Relaxed structures: NiCu

The crystal structure of NiCu was changed from P4/nmm to CuPt type, Cmmm, P-6m2 or CsCl type. The composition was held, and the atoms and the lattice relaxed within each structure's symmetry.

NiCu (Cmmm), unstable to distortion according to a learned potential, relaxed in PBEsol (Quantum ESPRESSO):
{"group": "Cmmm", "cell": {"a": 2.573, "b": 4.095, "c": 4.109}, "sites": [["Cu", "2c", 0, 0.5, 0.5], ["Ni", "2a", 0, 0, 0]]}
